Relaxed structures: CoRuCu16

In CoRuCu16, every Cu atom was replaced by Fe, Ni or Ag. Each began in the structure of CoRuCu16, and the atoms and the lattice relaxed within its symmetry.

CoRuNi16 (C2/m), held on the lattice of CoRuCu16, spin-polarized, relaxed in PBEsol:
{"group": "C2/m", "cell": {"a": 8.377, "b": 7.574, "c": 7.177, "beta": 115.34}, "sites": [["Co", "2c", 0, 0, 0.5], ["Ni", "4g", 0, 0.3341, 0], ["Ni", "4h", 0, 0.3322, 0.5], ["Ni", "4i", 0.1653, 0.5, 0.832], ["Ni", "4i", 0.1686, 0.5, 0.335], ["Ni", "8j", 0.1653, 0.1655, 0.3353], ["Ni", "8j", 0.1663, 0.166, 0.8302], ["Ru", "2a", 0, 0, 0]]}
